Computed properties of Ni2In3Al (Cmmm)

This crystal was built from Pt2In3Al (Cmmm; itself made from PtIn2 by substitution) by replacing Pt by Ni.

VASP relaxed the cell in PBEsol, with PBE PAW potentials (Al, Ni, In_d), a 450 eV cutoff, Gaussian smearing of 0.1 eV. A copy was also relaxed with the machine-learned potential PET-OMat-S.

Computing times, on virtual CPUs of a shared server
Method | k-points | One run
PBEsol (VASP) | 4×4×7 | 2.6 min on 2 CPUs
PET-OMat-S | n/a | under 1 s on 1 CPU
One run is the wall time to compute the 12-atom cell from scratch, at fixed geometry with those k-points, plus any analysis of its bands, orbitals and charges, which differs between methods.

The density of states is a broadened average over interpolated bands, and can be 20% or more from the value at the Fermi level itself. The properties listed below are for a state with no moment on Ni.

The crystal is orthorhombic (Cmmm). Its primitive cell in extended XYZ format, in Å:
12
Lattice="7.3617 -0.0105 0 -2.4702 6.9348 0 0 0 4.2676" pbc="T T T"
Al 3.65 2.612 0
Al 1.242 4.313 0
In 2.422 6.021 2.134
In 2.47 0.904 2.134
In -1.216 6.049 0
In 6.107 0.876 0
In 0.026 2.63 2.134
In 4.865 4.295 2.134
Ni 3.596 5.09 0
Ni 0.027 5.171 2.134
Ni 4.864 1.754 2.134
Ni 1.296 1.834 0

Method | Formation energy (eV/atom) | Volume per atom (Å³) | Bulk modulus (GPa) | Density of states within 0.4 eV of E_F (states/eV per atom)
PBEsol | −0.197 | 18.15 | n/a | 0.45
PET-OMat-S | −0.170 | 18.93 | 81 | n/a

It has no band gap in PBEsol, and the states at the Fermi level are mainly Ni d and In p.

At 0 K, PET-OMat-S finds no imaginary vibration in a supercell of 24 atoms.